Trigonal Sc2SrSnO6 from first principles

Sc2SrSnO6 was modelled from Sc2PbSnO6 (R3; itself made from BiFeO3 by substitution) by replacing Pb by Sr.

Method
The geometry is from PBE (VASP, 520 eV cutoff) under symmetry constraints. Single-point runs followed with r2SCAN (VASP). Values from the machine-learned potential MACE-MPA-0 follow a separate relaxation.

Computing times, on virtual CPUs of a shared server
Method | k-points | Work | Runs | Total CPU time
PBE (VASP) | 6×6×6 | 5 cells of 10 atoms, relaxed | 45 | 69 min
r2SCAN (VASP) | 6×6×6 | 5 cells of 10 atoms, fixed geometry | 18 | 2 h
MACE-MPA-0 | n/a | 5 cells of 10 atoms, relaxed, some with phonons and elastic constants | 246 | 5.2 min
This crystal was computed as one of a series. A total includes any relaxation, mostly from another method's geometry, and further runs for band edges, spin states, other properties or references, whose cells and meshes can differ.

Properties
Band gap (eV): PBE gives 3.09, r2SCAN gives 3.64
Formation energy (eV/atom): PBE gives −2.825, MACE-MPA-0 gives −2.971
Volume per atom (Å³): PBE gives 13.31, MACE-MPA-0 gives 13.37
Bulk modulus (GPa): MACE-MPA-0 gives 133
Harmonic-mean electron mass (m_e): PBE gives 0.537, r2SCAN gives 0.551

In PBE the gap is indirect; the valence edge is mainly O p; the conduction edge is mainly Sn s and O p.

Stability
At 0 K, MACE-MPA-0 finds no imaginary vibration in a supercell of 80 atoms.

Structure
data_Sc2SrSnO6
_symmetry_space_group_name_H-M 'R3'
_symmetry_Int_Tables_number 146
_cell_length_a 5.58
_cell_length_b 5.58
_cell_length_c 14.802
_cell_angle_alpha 90
_cell_angle_beta 90
_cell_angle_gamma 120
loop_
_atom_site_label
_atom_site_fract_x
_atom_site_fract_y
_atom_site_fract_z
O1 0.3379 0.3245 0.2102
O2 0.0249 0.4351 0.0511
Sc1 0 0 0.785
Sc2 0 0 0.2781
Sn1 0 0 0.485
Sr1 0 0 0.0141

Sr has 6 O at 2.42 to 2.72 Å; Sc has 6 O at 2.04 to 2.26 Å; Sn has 6 O at 2.11 to 2.15 Å.